Relaxed structures: Nb8Ni3Ru

Biaxial strain was applied to Nb8Ni3Ru in the (001) plane. Positive strain is tensile. Indices refer to the conventional cell of the ordered crystal (C2/m). The atoms and the rest of the lattice relaxed, so that the only stress is the imposed one.

Nb8Ni3Ru (C2/m), relaxed in N12 (VASP):
{"group": "C2/m", "cell": {"a": 8.505, "b": 7.068, "c": 6.551, "beta": 109.09}, "sites": [["Nb", "4i", 0.1704, 0, 0.689], ["Nb", "4i", 0.1743, 0.5, 0.6922], ["Nb", "8j", 0.0772, 0.2508, 0.3075], ["Ni", "2a", 0, 0, 0], ["Ni", "4e", 0.25, 0.25, 0], ["Ru", "2b", 0, 0.5, 0]]}

Nb8Ni3Ru (C2/m), relaxed in r2SCAN+SOC (our DFT code):
{"group": "C2/m", "cell": {"a": 8.469, "b": 7.284, "c": 6.493, "beta": 109.25}, "sites": [["Nb", "4i", 0.1697, 0, 0.6908], ["Nb", "4i", 0.1756, 0.5, 0.6947], ["Nb", "8j", 0.0771, 0.251, 0.3066], ["Ni", "2a", 0, 0, 0], ["Ni", "4e", 0.25, 0.25, 0], ["Ru", "2b", 0, 0.5, 0]]}

Nb8Ni3Ru (C2/m), -1% biaxial strain in the (001) plane, relaxed in r2SCAN (our DFT code):
{"group": "C2/m", "cell": {"a": 8.387, "b": 7.204, "c": 6.553, "beta": 108.87}, "sites": [["Nb", "4i", 0.1694, 0, 0.6901], ["Nb", "4i", 0.1757, 0.5, 0.6942], ["Nb", "8j", 0.0771, 0.2517, 0.3067], ["Ni", "2a", 0, 0, 0], ["Ni", "4e", 0.25, 0.25, 0], ["Ru", "2b", 0, 0.5, 0]]}

Nb8Ni3Ru (C2/m), -1% biaxial strain in the (001) plane, relaxed in PBEsol (our DFT code):
{"group": "C2/m", "cell": {"a": 8.339, "b": 7.102, "c": 6.535, "beta": 108.78}, "sites": [["Nb", "4i", 0.1696, 0, 0.6892], ["Nb", "4i", 0.1749, 0.5, 0.6927], ["Nb", "8j", 0.0773, 0.2513, 0.3078], ["Ni", "2a", 0, 0, 0], ["Ni", "4e", 0.25, 0.25, 0], ["Ru", "2b", 0, 0.5, 0]]}

Nb8Ni3Ru (C2/m), -1% biaxial strain in the (001) plane, relaxed in N12 (VASP):
{"group": "C2/m", "cell": {"a": 8.422, "b": 6.994, "c": 6.612, "beta": 108.7}, "sites": [["Nb", "4i", 0.1702, 0, 0.6883], ["Nb", "4i", 0.1743, 0.5, 0.6916], ["Nb", "8j", 0.0772, 0.2512, 0.3077], ["Ni", "2a", 0, 0, 0], ["Ni", "4e", 0.25, 0.25, 0], ["Ru", "2b", 0, 0.5, 0]]}

Nb8Ni3Ru (C2/m), -1% biaxial strain in the (001) plane, relaxed in HSE06 (our DFT code):
{"group": "C2/m", "cell": {"a": 8.293, "b": 7.272, "c": 6.489, "beta": 108.89}, "sites": [["Nb", "4i", 0.168, 0, 0.689], ["Nb", "4i", 0.1768, 0.5, 0.6943], ["Nb", "8j", 0.0771, 0.2537, 0.3066], ["Ni", "2a", 0, 0, 0], ["Ni", "4e", 0.25, 0.25, 0], ["Ru", "2b", 0, 0.5, 0]]}

Nb8Ni3Ru (C2/m), -2% biaxial strain in the (001) plane, relaxed in r2SCAN (our DFT code):
{"group": "C2/m", "cell": {"a": 8.302, "b": 7.131, "c": 6.613, "beta": 108.48}, "sites": [["Nb", "4i", 0.1691, 0, 0.6897], ["Nb", "4i", 0.1759, 0.5, 0.6939], ["Nb", "8j", 0.077, 0.2524, 0.3067], ["Ni", "2a", 0, 0, 0], ["Ni", "4e", 0.25, 0.25, 0], ["Ru", "2b", 0, 0.5, 0]]}

Nb8Ni3Ru (C2/m), -2% biaxial strain in the (001) plane, relaxed in PBEsol (our DFT code):
{"group": "C2/m", "cell": {"a": 8.255, "b": 7.031, "c": 6.595, "beta": 108.4}, "sites": [["Nb", "4i", 0.1695, 0, 0.6888], ["Nb", "4i", 0.175, 0.5, 0.6922], ["Nb", "8j", 0.0773, 0.2518, 0.3078], ["Ni", "2a", 0, 0, 0], ["Ni", "4e", 0.25, 0.25, 0], ["Ru", "2b", 0, 0.5, 0]]}

Nb8Ni3Ru (C2/m), -2% biaxial strain in the (001) plane, relaxed in N12 (VASP):
{"group": "C2/m", "cell": {"a": 8.337, "b": 6.923, "c": 6.676, "beta": 108.29}, "sites": [["Nb", "4i", 0.17, 0, 0.6877], ["Nb", "4i", 0.1742, 0.5, 0.6909], ["Nb", "8j", 0.0771, 0.2517, 0.3078], ["Ni", "2a", 0, 0, 0], ["Ni", "4e", 0.25, 0.25, 0], ["Ru", "2b", 0, 0.5, 0]]}

Nb8Ni3Ru (C2/m), -2% biaxial strain in the (001) plane, relaxed in HSE06 (our DFT code):
{"group": "C2/m", "cell": {"a": 8.21, "b": 7.199, "c": 6.547, "beta": 108.54}, "sites": [["Nb", "4i", 0.1673, 0, 0.6882], ["Nb", "4i", 0.1771, 0.5, 0.6938], ["Nb", "8j", 0.077, 0.2547, 0.3065], ["Ni", "2a", 0, 0, 0], ["Ni", "4e", 0.25, 0.25, 0], ["Ru", "2b", 0, 0.5, 0]]}

Nb8Ni3Ru (C2/m), -3% biaxial strain in the (001) plane, relaxed in r2SCAN (our DFT code):
{"group": "C2/m", "cell": {"a": 8.218, "b": 7.058, "c": 6.674, "beta": 108.07}, "sites": [["Nb", "4i", 0.169, 0, 0.6892], ["Nb", "4i", 0.1759, 0.5, 0.6932], ["Nb", "8j", 0.077, 0.2529, 0.3067], ["Ni", "2a", 0, 0, 0], ["Ni", "4e", 0.25, 0.25, 0], ["Ru", "2b", 0, 0.5, 0]]}

Nb8Ni3Ru (C2/m), -3% biaxial strain in the (001) plane, relaxed in PBEsol (our DFT code):
{"group": "C2/m", "cell": {"a": 8.17, "b": 6.959, "c": 6.656, "beta": 108.0}, "sites": [["Nb", "4i", 0.1693, 0, 0.6883], ["Nb", "4i", 0.175, 0.5, 0.6915], ["Nb", "8j", 0.0773, 0.2523, 0.3079], ["Ni", "2a", 0, 0, 0], ["Ni", "4e", 0.25, 0.25, 0], ["Ru", "2b", 0, 0.5, 0]]}

Nb8Ni3Ru (C2/m), -3% biaxial strain in the (001) plane, relaxed in N12 (VASP):
{"group": "C2/m", "cell": {"a": 8.252, "b": 6.853, "c": 6.743, "beta": 107.88}, "sites": [["Nb", "4i", 0.1697, 0, 0.6869], ["Nb", "4i", 0.1741, 0.5, 0.6898], ["Nb", "8j", 0.0772, 0.2521, 0.3081], ["Ni", "2a", 0, 0, 0], ["Ni", "4e", 0.25, 0.25, 0], ["Ru", "2b", 0, 0.5, 0]]}

Nb8Ni3Ru (C2/m), -3% biaxial strain in the (001) plane, relaxed in r2SCAN+SOC (our DFT code):
{"group": "C2/m", "cell": {"a": 8.216, "b": 7.065, "c": 6.671, "beta": 108.09}, "sites": [["Nb", "4i", 0.1689, 0, 0.6892], ["Nb", "4i", 0.176, 0.5, 0.6934], ["Nb", "8j", 0.077, 0.253, 0.3067], ["Ni", "2a", 0, 0, 0], ["Ni", "4e", 0.25, 0.25, 0], ["Ru", "2b", 0, 0.5, 0]]}

Nb8Ni3Ru (C2/m), -3% biaxial strain in the (001) plane, relaxed in HSE06 (our DFT code):
{"group": "C2/m", "cell": {"a": 8.126, "b": 7.125, "c": 6.61, "beta": 108.13}, "sites": [["Nb", "4i", 0.1667, 0, 0.6874], ["Nb", "4i", 0.1776, 0.5, 0.693], ["Nb", "8j", 0.0769, 0.2559, 0.3062], ["Ni", "2a", 0, 0, 0], ["Ni", "4e", 0.25, 0.25, 0], ["Ru", "2b", 0, 0.5, 0]]}

Nb8Ni3Ru (C2/m), -3% biaxial strain in the (001) plane, other dimensions held, relaxed in r2SCAN (our DFT code):
{"group": "C2/m", "cell": {"a": 8.218, "b": 7.058, "c": 6.476, "beta": 108.7}, "sites": [["Nb", "4i", 0.1695, 0, 0.6897], ["Nb", "4i", 0.1751, 0.5, 0.6927], ["Nb", "8j", 0.0773, 0.2509, 0.3078], ["Ni", "2a", 0, 0, 0], ["Ni", "4e", 0.25, 0.25, 0], ["Ru", "2b", 0, 0.5, 0]]}

Nb8Ni3Ru (C2/m), -3% biaxial strain in the (001) plane, other dimensions held, relaxed in PBEsol (our DFT code):
{"group": "C2/m", "cell": {"a": 8.17, "b": 6.959, "c": 6.459, "beta": 108.62}, "sites": [["Nb", "4i", 0.1697, 0, 0.6888], ["Nb", "4i", 0.1744, 0.5, 0.6913], ["Nb", "8j", 0.0775, 0.2504, 0.3088], ["Ni", "2a", 0, 0, 0], ["Ni", "4e", 0.25, 0.25, 0], ["Ru", "2b", 0, 0.5, 0]]}

Nb8Ni3Ru (C2/m), -3% biaxial strain in the (001) plane, other dimensions held, relaxed in N12 (VASP):
{"group": "C2/m", "cell": {"a": 8.252, "b": 6.853, "c": 6.531, "beta": 108.56}, "sites": [["Nb", "4i", 0.1701, 0, 0.6879], ["Nb", "4i", 0.1739, 0.5, 0.6904], ["Nb", "8j", 0.0774, 0.2505, 0.3087], ["Ni", "2a", 0, 0, 0], ["Ni", "4e", 0.25, 0.25, 0], ["Ru", "2b", 0, 0.5, 0]]}

Nb8Ni3Ru (C2/m), -3% biaxial strain in the (001) plane, other dimensions held, relaxed in HSE06 (our DFT code):
{"group": "C2/m", "cell": {"a": 8.126, "b": 7.125, "c": 6.418, "beta": 108.73}, "sites": [["Nb", "4i", 0.1682, 0, 0.689], ["Nb", "4i", 0.1761, 0.5, 0.6929], ["Nb", "8j", 0.0773, 0.2526, 0.3073], ["Ni", "2a", 0, 0, 0], ["Ni", "4e", 0.25, 0.25, 0], ["Ru", "2b", 0, 0.5, 0]]}
